Relaxed structures: CdMnTe2

In CdMnTe2, one Te atom in 16 (next to 1 Cd and 3 Mn) was replaced by P or Br. All runs used one cell of 32 atoms, in which the atoms and the lattice relaxed.

P substituting for Te (next to 1 Cd and 3 Mn) in CdMnTe2 (Cm), 1 in 16, spin-polarized, relaxed in PBEsol:
32
Lattice="8.8464 0 0 -4.4232 -5.1149 -7.2318 0 10.2274 -7.2303" pbc="T T T"
Cd 0 5.083 -14.034
Te -2.198 1.378 -11.636
Te 2.198 1.378 -11.636
Te 4.423 5.09 -11.63
P 0 5.105 -11.535
Mn -2.006 4.007 -10.976
Mn 2.006 4.007 -10.976
Mn 0 7.373 -10.961
Te 0 0.006 -8.259
Te 4.423 -0.023 -8.259
Te -2.198 3.854 -8.312
Te 2.198 3.854 -8.312
Te 0 7.669 -8.301
Te 4.423 7.748 -8.222
Cd 4.423 2.567 -7.252
Cd 4.423 -5.098 -7.211
Cd -2.206 -1.326 -7.202
Cd 2.206 -1.326 -7.202
Cd 0 2.577 -7.184
Cd 2.216 6.402 -7.202
Cd 6.631 6.402 -7.202
Te -2.158 -1.335 -4.405
Te 2.158 -1.335 -4.405
Te 0 2.576 -4.383
Te 4.423 2.559 -4.445
Mn 4.423 5.127 -3.684
Mn 0 5.166 -3.68
Mn 4.423 -2.564 -3.648
Mn 2.218 1.233 -3.639
Mn 6.628 1.233 -3.639
Te 2.296 1.209 -0.982
Te 6.55 1.209 -0.982

Br substituting for Te (next to 1 Cd and 3 Mn) in CdMnTe2 (Cm), 1 in 16, spin-polarized, relaxed in PBEsol:
32
Lattice="8.9886 0 0 -4.4943 -5.1062 -7.2984 0 10.2516 -7.3263" pbc="T T T"
Br 0 5.12 -11.813
Te 4.494 5.129 -11.791
Te -2.23 1.328 -11.721
Te 2.23 1.328 -11.721
Mn -2.242 3.895 -10.991
Mn 2.242 3.895 -10.991
Mn 0 7.64 -11.028
Te 0 7.63 -8.372
Te 0 -0.001 -8.325
Te 4.494 0.012 -8.319
Te -2.228 3.86 -8.34
Te 2.228 3.86 -8.34
Te 4.494 7.59 -8.325
Cd 0 2.573 -7.256
Cd 4.494 2.603 -7.292
Cd 0 10.189 -7.295
Cd -2.246 -1.198 -7.208
Cd 2.246 -1.198 -7.208
Cd 2.216 6.411 -7.213
Cd 6.773 6.411 -7.213
Te 4.494 2.546 -4.48
Te 0 2.583 -4.455
Te 2.232 -1.303 -4.412
Te 6.756 -1.303 -4.412
Mn 4.494 -2.563 -3.673
Mn 2.239 1.292 -3.696
Mn 6.75 1.292 -3.696
Mn 4.494 5.104 -3.69
Mn 0 5.151 -3.685
Te 2.182 1.328 -1.015
Te 6.807 1.328 -1.015
Cd 4.494 0.008 -0.406
